Relaxed structures: In2AlGaAs3Sb

One point defect at a time was put into In2AlGaAs3Sb: Sb-on-Al antisite; In-on-As antisite (next to 2 Al, 1 Ga and 1 In); As-on-In antisite (next to 2 As and 2 Sb). The perfect cell has 32 atoms. Its lattice was held, and the atoms relaxed.

A neutral Sb-on-Al antisite in In2AlGaAs3Sb (Pm), 32-atom cell, relaxed in PBEsol:
32
Lattice="-6.9033 0 7.3497 6.916 0 7.362 -6.9097 8.4194 -0.0061" pbc="T T T"
As -5.958 6.358 1.334
As -2.6 4.18 2.27
Ga -7.036 8.408 2.288
Sb 0.817 4.219 4.724
Sb -6.093 8.41 4.718
Sb -6.066 4.206 4.797
In -3.302 4.23 4.831
In -10.212 8.399 4.825
In -3.324 8.348 4.868
In -7.088 2.105 6.212
As -2.538 2.105 6.151
In 0.079 2.105 6.299
As -9.544 6.342 6.304
In -6.938 6.33 6.281
As -2.634 6.287 6.31
In -0.028 6.299 6.287
As -6.215 2.105 8.644
Al 3.407 2.105 8.593
Al -10.373 6.264 8.607
Al -3.463 6.365 8.613
Sb -3.436 2.105 8.693
As -5.951 6.271 8.69
As 0.905 2.105 8.763
As 4.316 0.03 9.632
Ga -7.03 4.221 9.644
Ga 0.044 4.291 9.702
Ga -6.865 8.338 9.695
As -2.395 4.492 9.773
As -9.304 8.137 9.767
Sb 0.85 0.004 12.159
In -3.317 4.281 12.224
As -2.766 2.105 13.58

A neutral In-on-As antisite (next to 2 Al, 1 Ga and 1 In) in In2AlGaAs3Sb (Pm), 32-atom cell, relaxed in PBEsol:
32
Lattice="-6.9033 0 7.3497 6.916 0 7.362 -6.9097 8.4194 -0.0061" pbc="T T T"
As -6.048 6.284 1.337
Ga -0.059 0 2.326
As -2.518 4.144 2.312
Sb 0.732 0 4.821
Sb -6.07 4.221 4.756
Sb 0.84 4.198 4.762
In -3.294 0 4.899
In 3.494 0 4.856
In -3.293 4.198 4.855
In -6.951 2.079 6.249
As -2.641 6.324 6.253
In -0.042 6.341 6.255
As -2.673 2.121 6.357
In -0.064 2.144 6.359
As -9.582 6.298 6.351
In -6.973 6.275 6.353
Al 3.518 2.091 8.601
Al -3.392 6.328 8.595
As -6.041 2.136 8.693
As 1.048 2.141 8.716
Al -3.565 2.275 8.666
Al -10.475 6.145 8.66
As -5.862 6.279 8.71
In -2.519 0 9.526
Ga 0.026 0 9.516
As 4.378 0 9.682
Ga -6.953 4.238 9.657
Ga -0.043 4.181 9.663
As -2.511 4.275 9.667
Sb 0.851 0 12.044
In -3.286 4.221 12.211
As -2.635 2.095 13.609

A neutral As-on-In antisite (next to 2 As and 2 Sb) in In2AlGaAs3Sb (Pm), 32-atom cell, relaxed in PBEsol:
32
Lattice="-6.9033 0 7.3497 6.916 0 7.362 -6.9097 8.4194 -0.0061" pbc="T T T"
As -5.982 6.306 1.385
Ga -0.044 0.021 2.284
As -2.531 4.221 2.261
Sb 0.784 0.105 4.776
Sb 0.784 4.105 4.776
In -3.307 4.236 4.803
Sb -6.087 4.267 4.789
In -10.217 8.393 4.797
In 3.59 0.036 4.863
As -2.647 2.105 6.192
In -6.921 2.105 6.262
As -0.062 2.105 6.332
In -0.048 6.247 6.321
As -9.581 6.307 6.255
As -2.671 6.322 6.261
In -6.958 6.382 6.315
Al -3.42 2.105 8.562
Al -10.379 6.322 8.587
Al -3.469 6.308 8.593
As -5.936 2.105 8.68
Al 3.441 2.105 8.651
As -5.976 6.323 8.741
As 0.977 2.105 8.836
As -2.544 0.005 9.645
Ga -6.948 4.189 9.634
As -2.544 4.204 9.645
As -2.525 8.408 9.617
Ga -0.047 0.003 9.704
Ga -0.047 4.207 9.704
Sb -6.08 8.362 12.145
In -3.313 4.173 12.213
As -2.626 2.105 13.666
